Orthorhombic Sr2PdSe3 from first principles

This crystal was derived from Sr2PdO3 (Immm) by replacing O by Se.

How was it computed?
Structure relaxed by r2SCAN in the program VASP. Relaxed separately: PBEsol (VASP), the machine-learned potential SevenNet-l3i5 and TPSS (VASP).

Computing times, on virtual CPUs of a shared Intel Xeon server
Method | k-points | One run
r2SCAN (VASP) | 8×8×8 | not given
r2SCAN (GPAW) | 8×8×8 | 20 min on 8 CPUs
PBEsol (VASP) | 8×8×8 | not given
TPSS (VASP) | 8×8×8 | not given
HSE03 (VASP) | 5×5×5 | not given
SevenNet-l3i5 | n/a | under 1 s on 1 CPU
One run is the wall time to compute the 6-atom cell from scratch, at fixed geometry with those k-points, plus any analysis of its bands, orbitals and charges, which differs between methods.

A machine-learned potential finds that this structure, once disturbed, distorts and gains at least 9 meV per atom. The density of states is a broadened average over interpolated bands, and can be 20% or more from the value at the Fermi level itself.

What does the calculation predict?
Formation energy (eV/atom): r2SCAN gives −1.584, PBEsol gives −1.369, SevenNet-l3i5 gives −1.379, TPSS gives −1.426
Volume per atom (Å³): r2SCAN gives 27.25, PBEsol gives 26.27, SevenNet-l3i5 gives 27.92, TPSS gives 27.37
Bulk modulus (GPa): PBEsol gives 50, SevenNet-l3i5 gives 45
Density of states at E_F (states/eV per atom): r2SCAN gives 0.41, PBEsol gives 0.47, TPSS gives 0.44
Shear modulus (GPa): PBEsol gives 23, SevenNet-l3i5 gives 20
Debye temperature from elasticity (K): PBEsol gives 228, SevenNet-l3i5 gives 216
Highest phonon at Γ (cm⁻¹): PBEsol gives 269, SevenNet-l3i5 gives 189

It has no band gap in r2SCAN, and the states at the Fermi level are mainly Se p and Pd d.

What is known of its stability?
At 0 K, PBEsol finds it unstable, with imaginary vibration at the zone centre (down to 65i cm⁻¹).

Where are the atoms?
The crystal is orthorhombic (Immm). Its primitive cell in POSCAR format:
Sr2PdSe3
1.0
-4.197 0 0
0 4.9081 0
2.0985 -2.454 -7.9363
Se Sr Pd
3 2 1
Direct
0.1585 0.1585 0.317
0.8415 0.8415 0.683
0 0.5 0
0.3546 0.3546 0.7092
0.6454 0.6454 0.2908
0 0 0